Relaxed structures: SrTiO3

One point defect at a time was put into SrTiO3: Ti vacancy; Sr vacancy. The perfect cell has 35 atoms. Its lattice was held, and the atoms relaxed.

A neutral Ti vacancy in SrTiO3 (Pm-3m), 35-atom cell, spin-polarized, relaxed in r2SCAN (VASP):
{"group": "R-3", "cell": {"a": 14.643, "c": 6.778}, "sites": [["O", "9e", 0, 0.5, 0], ["O", "18f", 0.0242, 0.6207, 0.3337], ["O", "18f", 0.0443, 0.1386, 0.3297], ["O", "18f", 0.077, 0.8621, 0.9829], ["Sr", "3a", 0, 0, 0], ["Sr", "18f", 0.0484, 0.2318, 0.6553], ["Ti", "18f", 0.0416, 0.2362, 0.1605]]}

A neutral Ti vacancy in SrTiO3 (Pm-3m), 35-atom cell, spin-polarized, relaxed in PBEsol (Quantum ESPRESSO):
{"group": "R-3", "cell": {"a": 14.545, "c": 6.733}, "sites": [["O", "9e", 0, 0.5, 0], ["O", "18f", 0.0255, 0.6207, 0.3309], ["O", "18f", 0.0383, 0.132, 0.3265], ["O", "18f", 0.0757, 0.8593, 0.9882], ["Sr", "3a", 0, 0, 0], ["Sr", "18f", 0.0471, 0.2289, 0.6564], ["Ti", "18f", 0.0437, 0.2367, 0.1639]]}

A neutral Sr vacancy in SrTiO3 (Pm-3m), 35-atom cell, spin-polarized, relaxed in r2SCAN (VASP):
{"group": "R-3", "cell": {"a": 14.643, "c": 6.778}, "sites": [["O", "9e", 0, 0.5, 0], ["O", "18f", 0.0244, 0.6205, 0.3305], ["O", "18f", 0.0245, 0.122, 0.3411], ["O", "18f", 0.0743, 0.8531, 0.9987], ["Sr", "18f", 0.0461, 0.2363, 0.6697], ["Ti", "3b", 0, 0, 0.5], ["Ti", "18f", 0.0463, 0.2342, 0.1664]]}

A neutral Sr vacancy in SrTiO3 (Pm-3m), 35-atom cell, spin-polarized, relaxed in PBEsol (Quantum ESPRESSO):
{"group": "R-3", "cell": {"a": 14.545, "c": 6.733}, "sites": [["O", "9e", 0, 0.5, 0], ["O", "18f", 0.0245, 0.6208, 0.3297], ["O", "18f", 0.0246, 0.122, 0.3411], ["O", "18f", 0.0746, 0.8529, 0.9984], ["Sr", "18f", 0.0462, 0.2365, 0.6693], ["Ti", "3b", 0, 0, 0.5], ["Ti", "18f", 0.0463, 0.2344, 0.1664]]}
